SrTaP2Br (Ima2)

SrTaP2Br was modelled from PbTaP2Cl (Ima2; itself made from SrTaNO2 by substitution) by replacing Pb by Sr, then replacing Cl by Br.

Method
PBEsol: plane-wave DFT (VASP), gave the structure
PET-OMAD-S: machine-learned potential, relaxed for itself

Computing times, on virtual CPUs of a shared server
Method | k-points | One run
PBEsol (VASP) | 6×6×6 | 3.3 min on 2 CPUs
LAK (VASP) | 6×6×6 | 4.1 min on 4 CPUs
PET-OMAD-S | n/a | under 1 s on 1 CPU
One run is the wall time to compute the 10-atom cell from scratch, at fixed geometry with those k-points, plus any analysis of its bands, orbitals and charges, which differs between methods.

A machine-learned potential finds that this structure, once disturbed, distorts and gains at least 19 meV per atom. The density of states is a broadened average over interpolated bands, and can be 20% or more from the value at the Fermi level itself. The formation energy's elemental references include the Br2 molecule and orthorhombic P.

Properties
Property | PBEsol | PET-OMAD-S
Formation energy (eV/atom) | −0.873 | −0.861
Volume per atom (Å³) | 24.25 | 24.14
Density of states at E_F (states/eV per atom) | 0.23 | n/a

It has no band gap in PBEsol, and the states at the Fermi level are mainly Ta d and P p.

Stability
At 0 K, PET-OMAD-S finds it unstable, with imaginary vibration at the zone centre (down to 47i cm⁻¹).

Structure
data_SrTaP2Br
_symmetry_space_group_name_H-M 'Ima2'
_symmetry_Int_Tables_number 46
_cell_length_a 9.626
_cell_length_b 7.122
_cell_length_c 7.075
_cell_angle_alpha 90
_cell_angle_beta 90
_cell_angle_gamma 90
loop_
_atom_site_label
_atom_site_fract_x
_atom_site_fract_y
_atom_site_fract_z
P1 0 0 0.2699
P2 0.25 0.7268 0.0461
Br1 0.25 0.3164 0.4285
Ta1 0.75 0.042 0.2813
Sr1 0 0 0.7242